La4O3Te3 (P2/m)

La4O3Te3 was modelled from La4O3S3 (P2/m; itself made from La2O3 by substitution) by replacing S by Te.

How was it computed?
We optimised the atoms and lattice with plane-wave PBEsol in VASP, keeping the symmetry. For comparison we relaxed it with the machine-learned potential MACE-MPA-0.

Computing times, on virtual CPUs of a shared server
Method | k-points | One run
PBEsol (VASP) | 5×8×4 | 3 min on 12 CPUs
MACE-MPA-0 | n/a | under 1 s on 1 CPU
One run is the wall time to compute the 10-atom cell from scratch, at fixed geometry with those k-points, plus any analysis of its bands, orbitals and charges, which differs between methods.

A machine-learned potential finds that this structure, once disturbed, distorts and gains at least 312 meV per atom. The density of states is a broadened average over interpolated bands, and can be 20% or more from the value at the Fermi level itself.

Where are the atoms?
The crystal is monoclinic (P2/m). Its primitive cell in JSON:
{"lattice_angstrom": [[7.455, 0.0, 1.1462], [0.0, 3.8803, 0.0], [1.3602, 0.0, 8.8197]], "species": ["O", "O", "O", "Te", "Te", "Te", "La", "La", "La", "La"], "fractional": [[0.6698, 0.5, 0.832], [0.3302, 0.5, 0.168], [0.0, 0.5, 0.5], [0.3118, 0.0, 0.6276], [0.0, 0.0, 0.0], [0.6882, 0.0, 0.3724], [0.346, 0.5, 0.8916], [0.8451, 0.0, 0.6813], [0.1549, 0.0, 0.3187], [0.654, 0.5, 0.1084]]}

What does the calculation predict?
Property | Method and value
Formation energy (eV/atom) | PBEsol gives −2.225, MACE-MPA-0 gives −2.284
Volume per atom (Å³) | PBEsol gives 24.91, MACE-MPA-0 gives 25.68
Density of states at E_F (states/eV per atom) | PBEsol gives 0.22

It has no band gap in PBEsol, and the states at the Fermi level are mainly La d and Te p. PBEsol in the program GPAW has no result, as it didn't converge within the allowed steps.

What is known of its stability?
At 0 K, MACE-MPA-0 finds it unstable, with imaginary vibration at the zone centre (down to 149i cm⁻¹).